Relaxed structures: Sc3In2Al3N8

In Sc3In2Al3N8, every In atom was replaced by Ga or Y. Each began in the structure of Sc3In2Al3N8, and the atoms and the lattice relaxed within its symmetry.

Sc3In2Al3N8 (Cm), relaxed in r2SCAN (VASP):
{"group": "Cm", "cell": {"a": 9.752, "b": 4.453, "c": 8.82, "beta": 116.92}, "sites": [["Al", "2a", 0.0014, 0, 0.4985], ["Al", "2a", 0.252, 0.5, 0.6275], ["Al", "2a", 0.4973, 0.5, 0.9941], ["In", "2a", 0.2505, 0, 0.3755], ["In", "2a", 0.4996, 0, 0.7494], ["N", "2a", 0.0002, 0.5, 0.0066], ["N", "2a", 0.0184, 0.5, 0.5073], ["N", "2a", 0.2307, 0, 0.6182], ["N", "2a", 0.2334, 0, 0.11], ["N", "2a", 0.2682, 0.5, 0.8739], ["N", "2a", 0.2687, 0.5, 0.397], ["N", "2a", 0.4855, 0.5, 0.7469], ["N", "2a", 0.4931, 0.5, 0.251], ["Sc", "2a", 0.0035, 0.5, 0.2543], ["Sc", "2a", 0.2478, 0, 0.8683], ["Sc", "2a", 0.2495, 0.5, 0.1216]]}

Sc3Ga2Al3N8 (Cm), relaxed in PBE (VASP):
{"group": "Cm", "cell": {"a": 9.616, "b": 4.394, "c": 8.463, "beta": 115.97}, "sites": [["Al", "2a", 0.001, 0, 0.0047], ["Al", "2a", 0.0026, 0, 0.4954], ["Al", "2a", 0.2458, 0, 0.3731], ["Ga", "2a", 0.0033, 0.5, 0.2526], ["Ga", "2a", 0.254, 0.5, 0.6245], ["N", "2a", 0.01, 0, 0.2549], ["N", "2a", 0.2369, 0, 0.1304], ["N", "2a", 0.2375, 0, 0.6066], ["N", "2a", 0.2603, 0.5, 0.8769], ["N", "2a", 0.2609, 0.5, 0.3899], ["N", "2a", 0.4918, 0, 0.485], ["N", "2a", 0.4983, 0.5, 0.7482], ["N", "2a", 0.4995, 0, 0.0062], ["Sc", "2a", 0.2491, 0, 0.8752], ["Sc", "2a", 0.2536, 0.5, 0.1352], ["Sc", "2a", 0.4956, 0, 0.7412]]}

Sc3Y2Al3N8 (Cm), unstable to distortion according to a learned potential, relaxed in PBE (VASP):
{"group": "Cm", "cell": {"a": 9.961, "b": 4.551, "c": 9.386, "beta": 119.25}, "sites": [["Al", "2a", 0.0058, 0, 0.4651], ["Al", "2a", 0.2473, 0.5, 0.658], ["Al", "2a", 0.4958, 0.5, 0.9969], ["N", "2a", 0.0008, 0, 0.2465], ["N", "2a", 0.0282, 0.5, 0.5028], ["N", "2a", 0.2237, 0, 0.6238], ["N", "2a", 0.2426, 0, 0.1134], ["N", "2a", 0.257, 0.5, 0.8795], ["N", "2a", 0.2761, 0.5, 0.3656], ["N", "2a", 0.4775, 0.5, 0.7755], ["N", "2a", 0.4954, 0, 0.0076], ["Sc", "2a", 0.0078, 0.5, 0.2437], ["Sc", "2a", 0.2419, 0, 0.8783], ["Sc", "2a", 0.2491, 0.5, 0.1197], ["Y", "2a", 0.2638, 0, 0.3764], ["Y", "2a", 0.4872, 0, 0.7471]]}

Sc3Y2Al3N8 (Cm), held on the lattice of Sc3In2Al3N8, relaxed in r2SCAN (VASP):
{"group": "Cm", "cell": {"a": 9.752, "b": 4.453, "c": 8.82, "beta": 116.92}, "sites": [["Al", "2a", 0.0037, 0, 0.484], ["Al", "2a", 0.2511, 0.5, 0.6293], ["Al", "2a", 0.4949, 0.5, 0.9954], ["N", "2a", 0.0248, 0.5, 0.5013], ["N", "2a", 0.2261, 0, 0.6218], ["N", "2a", 0.2392, 0, 0.1137], ["N", "2a", 0.2628, 0.5, 0.8783], ["N", "2a", 0.277, 0.5, 0.3991], ["N", "2a", 0.4838, 0.5, 0.764], ["N", "2a", 0.4942, 0.5, 0.247], ["N", "2a", 0.4994, 0, 0.0083], ["Sc", "2a", 0.2452, 0, 0.872], ["Sc", "2a", 0.2481, 0.5, 0.1188], ["Sc", "2a", 0.4995, 0, 0.2457], ["Y", "2a", 0.2544, 0, 0.377], ["Y", "2a", 0.4958, 0, 0.7444]]}

Sc3Y2Al3N8 (Cm), held on the lattice of Sc3In2Al3N8, relaxed in PBE (VASP):
{"group": "Cm", "cell": {"a": 9.812, "b": 4.481, "c": 8.875, "beta": 116.93}, "sites": [["Al", "2a", 0.0035, 0, 0.4835], ["Al", "2a", 0.2509, 0.5, 0.629], ["Al", "2a", 0.4947, 0.5, 0.9961], ["N", "2a", 0.0242, 0.5, 0.5011], ["N", "2a", 0.2268, 0, 0.6222], ["N", "2a", 0.2413, 0, 0.1148], ["N", "2a", 0.2618, 0.5, 0.8787], ["N", "2a", 0.2764, 0.5, 0.3977], ["N", "2a", 0.4847, 0.5, 0.7651], ["N", "2a", 0.4945, 0.5, 0.2462], ["N", "2a", 0.4995, 0, 0.0083], ["Sc", "2a", 0.245, 0, 0.8723], ["Sc", "2a", 0.2481, 0.5, 0.1188], ["Sc", "2a", 0.4989, 0, 0.2449], ["Y", "2a", 0.2541, 0, 0.3765], ["Y", "2a", 0.4957, 0, 0.7448]]}
